Relaxed structures: Ba2ScTaO6

The amount of P in Ba2ScTaO6 was varied, by putting it in place of one O atom (next to 2 Ta) in cells of 20 and 10 atoms. In each cell the atoms and the lattice relaxed.

Ba2ScTaO6 (Amm2), relaxed in PBE (Quantum ESPRESSO):
{"group": "Amm2", "cell": {"a": 8.358, "b": 5.859, "c": 5.871}, "sites": [["Ba", "4c", 0.2712, 0, 0.0002], ["O", "4c", 0.2331, 0, 0.515], ["O", "4d", 0, 0.2462, 0.262], ["O", "4e", 0.5, 0.2492, 0.2564], ["Sc", "2b", 0.5, 0, 0.5059], ["Ta", "2a", 0, 0, 0.4848]]}

P substituting for O (next to 2 Ta) in Ba2ScTaO6 (Amm2), 8.33% P, spin-polarized, relaxed in PBE (Quantum ESPRESSO):
{"group": "Fmm2", "cell": {"a": 8.834, "b": 16.721, "c": 8.325}, "sites": [["Ba", "8c", 0, 0.1389, 0.133], ["Ba", "8c", 0, 0.1416, 0.6229], ["O", "4a", 0, 0, 0.3463], ["O", "8b", 0.25, 0.25, 0.1241], ["O", "8c", 0, 0.2418, 0.8748], ["O", "8d", 0.2364, 0, 0.6163], ["O", "16e", 0.2228, 0.1179, 0.3709], ["P", "4a", 0, 0, 0.8715], ["Sc", "8b", 0.25, 0.25, 0.3749], ["Ta", "8d", 0.2241, 0, 0.3888]]}

P substituting for O (next to 2 Ta) in Ba2ScTaO6 (Amm2), 16.7% P, spin-polarized, relaxed in PBE (Quantum ESPRESSO):
10
Lattice="3.6201 -3.6231 0.0073 2.8552 2.8581 0.0057 -0.0168 0 8.3299" pbc="T T T"
O 3.424 -0.527 0.104
O 2.015 -1.979 2.062
Ta 3.295 -0.477 2.065
P 1.592 1.313 2.062
O 3.416 -0.527 4.027
Ba 3.31 -3.289 4.447
O 1.931 -1.905 6.227
Sc 3.024 -0.142 6.229
O 1.647 1.235 6.227
Ba 3.303 -3.289 8.013
